Y4AlN5 (R-3m)

Y4AlN5 was derived from Sc4AlN5 (R-3m; itself made from ScN by substitution) by replacing Sc by Y.

We optimised the atoms and lattice with plane-wave PBEsol in VASP, keeping the symmetry. For comparison we relaxed it with the machine-learned potential SevenNet-l3i5.

Computing times, on virtual CPUs of a shared server
Method | k-points | One run
PBEsol (VASP) | 10×10×10 | 4.4 min on 2 CPUs
SevenNet-l3i5 | n/a | under 1 s on 1 CPU
One run is the wall time to compute the 10-atom cell from scratch, at fixed geometry with those k-points, plus any analysis of its bands, orbitals and charges, which differs between methods.

Band gap (eV): PBEsol gives 0.22
Formation energy (eV/atom): PBEsol gives −1.662, SevenNet-l3i5 gives −1.491
Volume per atom (Å³): PBEsol gives 13.10, SevenNet-l3i5 gives 13.59
Bulk modulus (GPa): SevenNet-l3i5 gives 167

At 0 K, SevenNet-l3i5 finds it unstable, with imaginary vibration in a supercell of 40 atoms (down to 87i cm⁻¹).

The crystal is trigonal (R-3m). Its primitive cell in POSCAR format:
Y4AlN5
1.0
-1.6739 0 -2.8993
-3.3479 0 0
1.6739 13.5003 0.9664
N Al Y
5 1 4
Direct
0.0966 0.0966 0.2897
0.6939 0.6939 0.0817
0.3061 0.3061 0.9183
0.9034 0.9034 0.7103
0.5 0.5 0.5
0 0 0
0.7983 0.7983 0.3948
0.3947 0.3947 0.1842
0.6053 0.6053 0.8158
0.2017 0.2017 0.6052

Y has 6 N at 2.38 to 2.40 Å; Al has 6 N at 2.23 Å.